Relaxed structures: Sr8Pt4Cu12PbAs15

A second Pb atom was put on As sites at different distances from the first, in Pb-doped Sr2PtCu3As4. All runs used one cell of 40 atoms, in which the atoms and the lattice relaxed.

Sr8Pt4Cu12PbAs15 (I-4m2), relaxed in r2SCAN:
{"group": "I-4m2", "cell": {"a": 8.783, "c": 19.977}, "sites": [["As", "2b", 0, 0, 0.5], ["As", "4f", 0, 0.5, 0.5004], ["As", "8g", 0.2497, 0.2497, 0], ["As", "8i", 0, 0.2495, 0.6838], ["As", "8i", 0, 0.2501, 0.1855], ["Cu", "8h", 0.2496, 0.2504, 0.75], ["Cu", "8i", 0, 0.2503, 0.5601], ["Cu", "8i", 0, 0.2667, 0.0652], ["Pb", "2a", 0, 0, 0], ["Pt", "2c", 0, 0.5, 0.25], ["Pt", "2d", 0, 0.5, 0.75], ["Pt", "4e", 0, 0, 0.2504], ["Sr", "8i", 0, 0.2466, 0.3746], ["Sr", "8i", 0, 0.2553, 0.8722]]}

Sr8Pt4Cu12PbAs15 (I-4m2), relaxed in PBEsol:
{"group": "I-4m2", "cell": {"a": 8.677, "c": 19.919}, "sites": [["As", "2b", 0, 0, 0.5], ["As", "4f", 0, 0.5, 0.501], ["As", "8g", 0.2492, 0.2492, 0.5], ["As", "8i", 0, 0.2494, 0.6837], ["As", "8i", 0, 0.2502, 0.185], ["Cu", "8h", 0.2497, 0.2503, 0.75], ["Cu", "8i", 0, 0.2499, 0.5615], ["Cu", "8i", 0, 0.2668, 0.0655], ["Pb", "2a", 0, 0, 0], ["Pt", "2c", 0, 0.5, 0.25], ["Pt", "2d", 0, 0.5, 0.75], ["Pt", "4e", 0, 0, 0.2501], ["Sr", "8i", 0, 0.2469, 0.3745], ["Sr", "8i", 0, 0.2548, 0.8724]]}

Sr8Pt4Cu12PbAs15 (I-4m2), relaxed in r2SCAN+rVV10:
{"group": "I-4m2", "cell": {"a": 8.734, "c": 19.915}, "sites": [["As", "2b", 0, 0, 0.5], ["As", "4f", 0, 0.5, 0.5005], ["As", "8g", 0.2498, 0.2498, 0], ["As", "8i", 0, 0.2495, 0.6835], ["As", "8i", 0, 0.2501, 0.1852], ["Cu", "8h", 0.2495, 0.2505, 0.75], ["Cu", "8i", 0, 0.2502, 0.5604], ["Cu", "8i", 0, 0.2664, 0.0652], ["Pb", "2a", 0, 0, 0], ["Pt", "2c", 0, 0.5, 0.25], ["Pt", "2d", 0, 0.5, 0.75], ["Pt", "4e", 0, 0, 0.2503], ["Sr", "8i", 0, 0.2468, 0.3746], ["Sr", "8i", 0, 0.255, 0.8724]]}

Sr4Pt2Cu6PbAs7 (C2), close pair, relaxed in r2SCAN:
{"group": "C2", "cell": {"a": 12.492, "b": 12.513, "c": 11.776, "beta": 121.64}, "sites": [["As", "2b", 0, 0.2489, 0.5], ["As", "2b", 0, 0.5022, 0.5], ["As", "4c", 0.0524, 0.8736, 0.8745], ["As", "4c", 0.0532, 0.3735, 0.8695], ["As", "4c", 0.1968, 0.1239, 0.128], ["As", "4c", 0.1973, 0.6237, 0.1294], ["As", "4c", 0.2498, 0.7506, 0.5009], ["As", "4c", 0.25, 0.5008, 0.4996], ["Cu", "2a", 0, 0.2381, 0], ["Cu", "2a", 0, 0.7368, 0], ["Cu", "4c", 0.0659, 0.3757, 0.3796], ["Cu", "4c", 0.0746, 0.8754, 0.363], ["Cu", "4c", 0.1974, 0.1343, 0.6292], ["Cu", "4c", 0.1978, 0.6166, 0.6307], ["Cu", "4c", 0.249, 0.9884, 0.9986], ["Pb", "2b", 0, 0.0013, 0.5], ["Pb", "2b", 0, 0.7492, 0.5], ["Pt", "2a", 0, 0.0116, 0], ["Pt", "2a", 0, 0.5121, 0], ["Pt", "4c", 0.2483, 0.7632, 0.0006], ["Sr", "4c", 0.0017, 0.1294, 0.7567], ["Sr", "4c", 0.0022, 0.6209, 0.7572], ["Sr", "4c", 0.239, 0.3744, 0.2388], ["Sr", "4c", 0.2462, 0.3752, 0.7522]]}

Sr4Pt2Cu6PbAs7 (C2), close pair, relaxed in PBEsol:
{"group": "C2", "cell": {"a": 12.343, "b": 12.33, "c": 11.76, "beta": 121.61}, "sites": [["As", "2b", 0, 0.0003, 0.5], ["As", "2b", 0, 0.75, 0.5], ["As", "4c", 0.0579, 0.8752, 0.8668], ["As", "4c", 0.0588, 0.3743, 0.8701], ["As", "4c", 0.1893, 0.6242, 0.127], ["As", "4c", 0.1899, 0.1257, 0.1281], ["As", "4c", 0.2479, 0.7497, 0.4977], ["As", "4c", 0.248, 0.0006, 0.4985], ["Cu", "2a", 0, 0.2515, 0], ["Cu", "2a", 0, 0.752, 0], ["Cu", "4c", 0.0631, 0.8753, 0.3767], ["Cu", "4c", 0.0751, 0.3749, 0.3646], ["Cu", "4c", 0.1993, 0.6338, 0.6321], ["Cu", "4c", 0.1995, 0.1161, 0.6335], ["Cu", "4c", 0.2497, 0.4958, 0.9984], ["Pb", "2b", 0, 0.2478, 0.5], ["Pb", "2b", 0, 0.5019, 0.5], ["Pt", "2a", 0, 0.497, 0], ["Pt", "2a", 0, 0.9995, 0], ["Pt", "4c", 0.25, 0.7544, 0.0003], ["Sr", "4c", 0.0027, 0.6286, 0.7579], ["Sr", "4c", 0.0033, 0.1217, 0.7584], ["Sr", "4c", 0.2401, 0.8747, 0.2411], ["Sr", "4c", 0.2474, 0.8749, 0.7527]]}

Sr4Pt2Cu6PbAs7 (C2), close pair, relaxed in r2SCAN+rVV10:
{"group": "C2", "cell": {"a": 12.413, "b": 12.442, "c": 11.73, "beta": 121.55}, "sites": [["As", "2b", 0, 0.2491, 0.5], ["As", "2b", 0, 0.5019, 0.5], ["As", "4c", 0.0524, 0.8736, 0.8738], ["As", "4c", 0.053, 0.3736, 0.8688], ["As", "4c", 0.197, 0.1239, 0.1286], ["As", "4c", 0.1974, 0.6238, 0.1299], ["As", "4c", 0.2497, 0.5007, 0.4993], ["As", "4c", 0.2499, 0.2506, 0.4988], ["Cu", "2a", 0, 0.239, 0], ["Cu", "2a", 0, 0.7373, 0], ["Cu", "4c", 0.0653, 0.3757, 0.3787], ["Cu", "4c", 0.0743, 0.8754, 0.3632], ["Cu", "4c", 0.1974, 0.1342, 0.6296], ["Cu", "4c", 0.1978, 0.6167, 0.6309], ["Cu", "4c", 0.2492, 0.9889, 0.9987], ["Pb", "2b", 0, 0.0013, 0.5], ["Pb", "2b", 0, 0.7492, 0.5], ["Pt", "2a", 0, 0.0112, 0], ["Pt", "2a", 0, 0.5114, 0], ["Pt", "4c", 0.2485, 0.7625, 0.0003], ["Sr", "4c", 0.0015, 0.1292, 0.7564], ["Sr", "4c", 0.0019, 0.6212, 0.7568], ["Sr", "4c", 0.2399, 0.3745, 0.2396], ["Sr", "4c", 0.2463, 0.3752, 0.7522]]}

Sr4Pt2Cu6PbAs7 (Cm), middle pair, relaxed in r2SCAN:
{"group": "Cm", "cell": {"a": 21.819, "b": 8.874, "c": 8.876, "beta": 113.92}, "sites": [["As", "2a", 0.2469, 0, 0.7471], ["As", "2a", 0.2498, 0.5, 0.747], ["As", "2a", 0.25, 0.5, 0.2527], ["As", "2a", 0.4263, 0.5, 0.1752], ["As", "2a", 0.4264, 0, 0.6769], ["As", "2a", 0.4399, 0.5, 0.6903], ["As", "4b", 0.0635, 0.2507, 0.0674], ["As", "4b", 0.0649, 0.2505, 0.5635], ["As", "4b", 0.2491, 0.2487, 0.9997], ["As", "4b", 0.2495, 0.2518, 0.4978], ["Cu", "2a", 0.3055, 0.5, 0.0561], ["Cu", "2a", 0.3089, 0, 0.5766], ["Cu", "2a", 0.3094, 0, 0.039], ["Cu", "2a", 0.3113, 0.5, 0.561], ["Cu", "4b", 0.0011, 0.2698, 0.7526], ["Cu", "4b", 0.0035, 0.2137, 0.2542], ["Cu", "4b", 0.185, 0.2663, 0.1867], ["Cu", "4b", 0.19, 0.251, 0.6893], ["Pb", "2a", 0.2503, 0, 0.247], ["Pb", "2a", 0.4441, 0, 0.1941], ["Pt", "2a", 0.0013, 0, 0.4821], ["Pt", "2a", 0.0054, 0.5, 0.54], ["Pt", "2a", 0.0063, 0.5, 0.971], ["Pt", "2a", 0.4994, 0.5, 0.0142], ["Sr", "2a", 0.1182, 0, 0.8637], ["Sr", "2a", 0.123, 0.5, 0.3771], ["Sr", "2a", 0.1277, 0, 0.3828], ["Sr", "2a", 0.1316, 0.5, 0.8781], ["Sr", "4b", 0.3746, 0.2577, 0.8695], ["Sr", "4b", 0.3778, 0.2612, 0.3834]]}

Sr4Pt2Cu6PbAs7 (Cm), middle pair, relaxed in PBEsol:
{"group": "Cm", "cell": {"a": 21.72, "b": 8.767, "c": 8.769, "beta": 113.72}, "sites": [["As", "2a", 0.2464, 0, 0.7475], ["As", "2a", 0.2498, 0.5, 0.7467], ["As", "2a", 0.2505, 0.5, 0.2529], ["As", "2a", 0.4258, 0, 0.6759], ["As", "2a", 0.4266, 0.5, 0.1755], ["As", "2a", 0.4394, 0.5, 0.6896], ["As", "4b", 0.0641, 0.2505, 0.0679], ["As", "4b", 0.0653, 0.2505, 0.5636], ["As", "4b", 0.2492, 0.2495, 0.9987], ["As", "4b", 0.2494, 0.2531, 0.499], ["Cu", "2a", 0.3068, 0.5, 0.0568], ["Cu", "2a", 0.309, 0, 0.5771], ["Cu", "2a", 0.3106, 0, 0.0406], ["Cu", "2a", 0.3128, 0.5, 0.5624], ["Cu", "4b", 0.0004, 0.2649, 0.7516], ["Cu", "4b", 0.004, 0.2144, 0.2549], ["Cu", "4b", 0.1847, 0.2662, 0.1862], ["Cu", "4b", 0.1886, 0.2514, 0.688], ["Pb", "2a", 0.2501, 0, 0.2472], ["Pb", "2a", 0.4442, 0, 0.194], ["Pt", "2a", 0.0006, 0, 0.4855], ["Pt", "2a", 0.0054, 0.5, 0.5411], ["Pt", "2a", 0.0059, 0.5, 0.9694], ["Pt", "2a", 0.4996, 0.5, 0.0118], ["Sr", "2a", 0.1193, 0, 0.865], ["Sr", "2a", 0.1225, 0.5, 0.376], ["Sr", "2a", 0.1274, 0, 0.3824], ["Sr", "2a", 0.1313, 0.5, 0.8782], ["Sr", "4b", 0.3747, 0.2569, 0.8701], ["Sr", "4b", 0.3775, 0.26, 0.3822]]}

Sr4Pt2Cu6PbAs7 (Cm), middle pair, relaxed in r2SCAN+rVV10:
{"group": "Cm", "cell": {"a": 21.735, "b": 8.824, "c": 8.827, "beta": 113.87}, "sites": [["As", "2a", 0.2468, 0, 0.7474], ["As", "2a", 0.2498, 0.5, 0.7467], ["As", "2a", 0.2501, 0.5, 0.2528], ["As", "2a", 0.4261, 0, 0.6764], ["As", "2a", 0.4263, 0.5, 0.1751], ["As", "2a", 0.4395, 0.5, 0.6896], ["As", "4b", 0.0639, 0.2506, 0.0678], ["As", "4b", 0.0653, 0.2505, 0.5639], ["As", "4b", 0.2492, 0.2487, 0.9996], ["As", "4b", 0.2495, 0.2521, 0.498], ["Cu", "2a", 0.3058, 0.5, 0.0562], ["Cu", "2a", 0.3089, 0, 0.5764], ["Cu", "2a", 0.3099, 0, 0.04], ["Cu", "2a", 0.3119, 0.5, 0.5615], ["Cu", "4b", 0.0008, 0.2677, 0.7523], ["Cu", "4b", 0.0036, 0.2146, 0.2544], ["Cu", "4b", 0.185, 0.266, 0.1865], ["Cu", "4b", 0.1897, 0.2511, 0.689], ["Pb", "2a", 0.2503, 0, 0.2471], ["Pb", "2a", 0.444, 0, 0.1939], ["Pt", "2a", 0.0011, 0, 0.483], ["Pt", "2a", 0.0053, 0.5, 0.54], ["Pt", "2a", 0.0061, 0.5, 0.9706], ["Pt", "2a", 0.4995, 0.5, 0.0133], ["Sr", "2a", 0.1188, 0, 0.8644], ["Sr", "2a", 0.1229, 0.5, 0.3768], ["Sr", "2a", 0.1276, 0, 0.3825], ["Sr", "2a", 0.1315, 0.5, 0.8782], ["Sr", "4b", 0.3745, 0.2573, 0.8698], ["Sr", "4b", 0.3776, 0.2605, 0.3826]]}

Sr4Pt2Cu6PbAs7 (Cm), far pair, relaxed in r2SCAN:
{"group": "Cm", "cell": {"a": 21.798, "b": 8.877, "c": 8.882, "beta": 113.9}, "sites": [["As", "2a", 0.2489, 0.5, 0.751], ["As", "2a", 0.2492, 0.5, 0.2517], ["As", "2a", 0.2496, 0, 0.7413], ["As", "2a", 0.4253, 0.5, 0.6763], ["As", "2a", 0.4276, 0, 0.177], ["As", "2a", 0.4422, 0, 0.6929], ["As", "4b", 0.0632, 0.25, 0.066], ["As", "4b", 0.0649, 0.2502, 0.564], ["As", "4b", 0.2487, 0.2492, 0.9995], ["As", "4b", 0.2496, 0.2465, 0.4989], ["Cu", "2a", 0.3023, 0.5, 0.0544], ["Cu", "2a", 0.3051, 0.5, 0.5564], ["Cu", "2a", 0.3091, 0, 0.0396], ["Cu", "2a", 0.3186, 0, 0.5816], ["Cu", "4b", 0.0012, 0.2299, 0.7523], ["Cu", "4b", 0.0037, 0.2849, 0.2544], ["Cu", "4b", 0.1849, 0.2657, 0.1851], ["Cu", "4b", 0.1904, 0.2491, 0.6892], ["Pb", "2a", 0.2499, 0, 0.2531], ["Pb", "2a", 0.442, 0.5, 0.1913], ["Pt", "2a", 0.0002, 0.5, 0.0155], ["Pt", "2a", 0.0015, 0.5, 0.4823], ["Pt", "2a", 0.0043, 0, 0.5376], ["Pt", "2a", 0.0052, 0, 0.9708], ["Sr", "2a", 0.1198, 0, 0.3754], ["Sr", "2a", 0.1211, 0.5, 0.868], ["Sr", "2a", 0.1295, 0, 0.8724], ["Sr", "2a", 0.1296, 0.5, 0.3834], ["Sr", "4b", 0.3748, 0.248, 0.8705], ["Sr", "4b", 0.3781, 0.2498, 0.3839]]}

Sr4Pt2Cu6PbAs7 (Cm), far pair, relaxed in PBEsol:
{"group": "Cm", "cell": {"a": 21.703, "b": 8.768, "c": 8.772, "beta": 113.7}, "sites": [["As", "2a", 0.2488, 0.5, 0.7508], ["As", "2a", 0.249, 0, 0.7416], ["As", "2a", 0.2497, 0.5, 0.2509], ["As", "2a", 0.4251, 0.5, 0.6761], ["As", "2a", 0.4276, 0, 0.1776], ["As", "2a", 0.4415, 0, 0.6922], ["As", "4b", 0.0639, 0.2502, 0.0664], ["As", "4b", 0.0653, 0.2504, 0.5639], ["As", "4b", 0.2488, 0.2505, 0.9983], ["As", "4b", 0.2496, 0.2475, 0.5], ["Cu", "2a", 0.305, 0.5, 0.0562], ["Cu", "2a", 0.3059, 0.5, 0.5571], ["Cu", "2a", 0.3097, 0, 0.0407], ["Cu", "2a", 0.3188, 0, 0.5824], ["Cu", "4b", 0.0007, 0.2344, 0.7512], ["Cu", "4b", 0.0041, 0.2845, 0.2549], ["Cu", "4b", 0.1845, 0.2659, 0.1846], ["Cu", "4b", 0.1889, 0.2495, 0.6878], ["Pb", "2a", 0.2498, 0, 0.2531], ["Pb", "2a", 0.4423, 0.5, 0.1915], ["Pt", "2a", 0.0001, 0.5, 0.0136], ["Pt", "2a", 0.0006, 0.5, 0.4857], ["Pt", "2a", 0.0046, 0, 0.539], ["Pt", "2a", 0.0053, 0, 0.97], ["Sr", "2a", 0.1196, 0, 0.3745], ["Sr", "2a", 0.122, 0.5, 0.8691], ["Sr", "2a", 0.1292, 0.5, 0.3827], ["Sr", "2a", 0.1293, 0, 0.873], ["Sr", "4b", 0.3748, 0.2482, 0.871], ["Sr", "4b", 0.3776, 0.2502, 0.3829]]}

Sr4Pt2Cu6PbAs7 (Cm), far pair, relaxed in r2SCAN+rVV10:
{"group": "Cm", "cell": {"a": 21.711, "b": 8.827, "c": 8.833, "beta": 113.87}, "sites": [["As", "2a", 0.2489, 0.5, 0.7512], ["As", "2a", 0.2494, 0.5, 0.2515], ["As", "2a", 0.2495, 0, 0.7414], ["As", "2a", 0.425, 0.5, 0.676], ["As", "2a", 0.4276, 0, 0.1772], ["As", "2a", 0.4418, 0, 0.6924], ["As", "4b", 0.0636, 0.25, 0.0663], ["As", "4b", 0.0653, 0.2502, 0.5642], ["As", "4b", 0.2488, 0.2495, 0.9995], ["As", "4b", 0.2496, 0.2465, 0.499], ["Cu", "2a", 0.3033, 0.5, 0.0552], ["Cu", "2a", 0.3051, 0.5, 0.5565], ["Cu", "2a", 0.3093, 0, 0.0402], ["Cu", "2a", 0.3186, 0, 0.5816], ["Cu", "4b", 0.001, 0.2317, 0.7518], ["Cu", "4b", 0.0037, 0.284, 0.2545], ["Cu", "4b", 0.1849, 0.2655, 0.1851], ["Cu", "4b", 0.19, 0.2492, 0.6889], ["Pb", "2a", 0.2499, 0, 0.2531], ["Pb", "2a", 0.4419, 0.5, 0.1912], ["Pt", "2a", 0.0002, 0.5, 0.0151], ["Pt", "2a", 0.0012, 0.5, 0.4834], ["Pt", "2a", 0.0043, 0, 0.5379], ["Pt", "2a", 0.0051, 0, 0.9705], ["Sr", "2a", 0.1199, 0, 0.3751], ["Sr", "2a", 0.1216, 0.5, 0.8687], ["Sr", "2a", 0.1294, 0.5, 0.3831], ["Sr", "2a", 0.1295, 0, 0.8728], ["Sr", "4b", 0.3747, 0.2482, 0.8707], ["Sr", "4b", 0.3777, 0.25, 0.3831]]}
